Relaxed structures: Ni2PAsSe6

In Ni2PAsSe6, every Ni atom was replaced by Fe, Co or Pt. Each began in the structure of Ni2PAsSe6, and the atoms and the lattice relaxed within its symmetry.

Pt2PAsSe6 (Cm), held on the lattice of Ni2PAsSe6, relaxed in rev-vdW-DF2 (VASP):
{"group": "Cm", "cell": {"a": 6.231, "b": 10.784, "c": 6.469, "beta": 105.69}, "sites": [["As", "2a", 0.0751, 0, 0.2719], ["P", "2a", 0.4567, 0.5, 0.869], ["Pt", "4b", 0.4948, 0.1695, 0.9758], ["Se", "2a", 0.1523, 0.5, 0.238], ["Se", "2a", 0.2622, 0, 0.7349], ["Se", "4b", 0.2515, 0.3316, 0.7235], ["Se", "4b", 0.2805, 0.206, 0.2437]]}
